NaLi2Se2S7 (Imm2)

NaLi2Se2S7 was modelled from LiO3 (Imm2) by replacing 33.3% of the Li by Na in an ordered pattern, then replacing O by Se, then replacing 77.8% of the Se by S in an ordered pattern.

How was it computed?
We optimised the atoms and lattice with plane-wave r2SCAN in our DFT code, keeping the symmetry. For comparison we relaxed it with the hybrid HSE06 (our DFT code) and PBEsol (our DFT code).

Computing times, on virtual CPUs of a shared AMD EPYC server
Method | k-points | One run
r2SCAN (our DFT code) | 6×6×6 | 2.3 min on 1 CPU
PBEsol (our DFT code) | 6×6×6 | 90 s on 1 CPU
MS1 (VASP) | 6×6×6 | not given
r2SCAN+D3(BJ)-ATM (our DFT code) | 6×6×6 | 56 s on 1 CPU
HSE06 (our DFT code) | 6×6×6 | 68 s on 8 CPUs
One run is the wall time to compute the 12-atom cell from scratch, at fixed geometry with those k-points, plus any analysis of its bands, orbitals and charges, which differs between methods.

A machine-learned potential finds that this structure, once disturbed, distorts and gains at least 18 meV per atom. The formation energy's elemental references include the S8 molecule. HSE06 tends to make a metal's bands too wide and its moments too large, so a GGA is often nearer to measurement. The density of states is a broadened average over interpolated bands, and can be 20% or more from the value at the Fermi level itself.

Where are the atoms?
data_NaLi2Se2S7
_symmetry_space_group_name_H-M 'Imm2'
_symmetry_Int_Tables_number 44
_cell_length_a 6.838
_cell_length_b 10.532
_cell_length_c 7.26
_cell_angle_alpha 90
_cell_angle_beta 90
_cell_angle_gamma 90
loop_
_atom_site_label
_atom_site_fract_x
_atom_site_fract_y
_atom_site_fract_z
Na1 0 0 0.9793
Li1 0 0.3318 0.9759
S1 0 0 0.4889
Se1 0 0.3304 0.489
S2 0.2411 0 0.6446
S3 0.2525 0.176 0.1678

What does the calculation predict?
Property | Method and value
Formation energy (eV/atom) | r2SCAN gives −0.501, HSE06 gives −0.396, PBEsol gives −0.435
Volume per atom (Å³) | r2SCAN gives 21.78, HSE06 gives 21.74, PBEsol gives 20.32
Density of states within 0.4 eV of E_F (states/eV per atom) | r2SCAN gives 0.18, HSE06 gives 0.13, PBEsol gives 0.24

It has no band gap in r2SCAN, and the states at the Fermi level are mainly S p and Se p. It has none in HSE06 either. The machine-learned potential MACE-MPA-0 disagrees on the volume per atom, giving 25.00 Å³.

What is known of its stability?
At 0 K, r2SCAN finds no imaginary vibration at the zone centre, though the machine-learned potential MACE-MPA-0 finds almost no stiffness against one strain.